Magnetic moments of HfCo4Cd8 (I4/mmm)

The starting structure is that of HfFe4Al8 (I4/mmm), with Fe replaced by Co, and Al replaced by Cd.

VASP relaxed the atoms and the lattice in PBE, with PBE PAW potentials (Co, Cd, Hf_pv), a 520 eV cutoff, Gaussian smearing of 0.1 eV and 6×6×6 k-points along the computed cell's own vectors. The spins are collinear and spin–orbit coupling is left out, so no moment has an orbital part. An atom's moment is the part within a sphere round it, so the atoms' moments needn't add up to the cell's. In a test, such moments on V to Ni lay typically 0.2 to 0.4 μB from measured ordered moments. In a test, a search of spin orders like the one below ended with antiparallel spins for three in four known antiferromagnets, and with parallel ones for seven in eight ferromagnets.

Computing times, on virtual CPUs of a shared Intel Xeon server
Method | k-points | Work | Runs | Total CPU time
PBE (VASP) | 6×6×6 | 1 cell of 13 atoms, relaxed | 7 | 7.6 h
A total includes any relaxation, mostly from another method's geometry, and further runs for band edges, spin states, other properties or references, whose cells and meshes can differ.

A machine-learned potential finds that the relaxed structure, once disturbed, distorts and gains about 66 meV per atom or more. The PBE formation energy is against the pure elements, each relaxed by the same method, and has no fitted corrections. In a test on known compounds, such values lay typically 0.05 eV per atom from measured enthalpies, and over 0.18 in one case of ten.

The crystal is tetragonal (I4/mmm). Its 13-atom cell in POSCAR format:
HfCo4Cd8
1.0
-4.6868 4.6868 2.6625
4.6868 -4.6868 2.6625
4.6868 4.6868 -2.6625
Co Cd Hf
4 8 1
Direct
0 0 0.5
0.5 0.5 0.5
0 0.5 0
0.5 0 0
0.3298 0 0.3298
0.6702 0 0.6702
0 0.6702 0.6702
0 0.3298 0.3298
0.2844 0.5 0.7844
0.7156 0.5 0.2156
0.5 0.7156 0.2156
0.5 0.2844 0.7844
0 0 0

Spin moments in μB, in the same order of atoms:
PBE: 1.43 1.43 1.43 1.43 −0.01 −0.01 −0.01 −0.01 −0.02 −0.02 −0.02 −0.02 0.12

Net spin moment of the 13-atom cell: PBE gives 5.63 μB
Formation energy: PBE gives 0.216 eV/atom
Volume: PBE gives 18.00 Å³ per atom

In PBE the state given has parallel spins, and no gap or one of under 0.1 eV. Its spins started with sizes of 2.5 μB on Co. The crystal was first relaxed from a start with parallel spins, and two other patterns of signs were then tried at that geometry. The first state is the one given. The nearest other had antiparallel spins that cancel, and lay 11 meV per atom of Co above it. An order that wasn't tried may lie lower. The relaxation kept the symmetry of the atoms and their starting spins. Any distortions of under 0.02 Å were then averaged out.

As the formation energy is positive, the crystal is unstable against its elements in this method.